Trigonal ScAlAs2 from first principles

This crystal was built from ScAlSb2 (R3m; itself made from AlN by substitution) by replacing Sb by As.

The geometry is from PBE (GPAW, 550 eV cutoff) under symmetry constraints. Single-point runs followed with rSCAN (VASP) and PBEsol (VASP). Values from the machine-learned potential PET-OMat-S follow a separate relaxation.

Computing times, on virtual CPUs of a shared server
Method | k-points | One run
PBE (GPAW) | 8×8×8 | 2.1 min on 2 CPUs
PBEsol (VASP) | 8×8×8 | not given
rSCAN (VASP) | 8×8×8 | not given
PET-OMat-S | n/a | under 1 s on 1 CPU
One run is the wall time to compute the 4-atom cell from scratch, at fixed geometry with those k-points, plus any analysis of its bands, orbitals and charges, which differs between methods.

data_ScAlAs2
_symmetry_space_group_name_H-M 'R3m'
_symmetry_Int_Tables_number 160
_cell_length_a 4.138
_cell_length_b 4.138
_cell_length_c 21.123
_cell_angle_alpha 90
_cell_angle_beta 90
_cell_angle_gamma 120
loop_
_atom_site_label
_atom_site_fract_x
_atom_site_fract_y
_atom_site_fract_z
Al1 0 0 0.9991
Sc1 0 0 0.4985
As1 0 0 0.3711
As2 0 0 0.8813

Sc has 4 As at 2.61 to 2.69 Å; Al has 4 As at 2.49 to 2.52 Å.

Property | Method and value
Band gap (eV) | PBE gives 1.33, rSCAN gives 1.62, PBEsol gives 1.27
Formation energy (eV/atom) | PBE gives −0.629, PET-OMat-S gives −0.620
Volume per atom (Å³) | PBE gives 26.10, PET-OMat-S gives 26.13
Bulk modulus (GPa) | PET-OMat-S gives 57
Harmonic-mean electron mass (m_e) | PBEsol gives 0.910
Harmonic-mean hole mass (m_e) | PBEsol gives 0.45

In PBE the gap is indirect; the valence edge is mainly As p.

At 0 K, PET-OMat-S finds no imaginary vibration in a supercell of 16 atoms.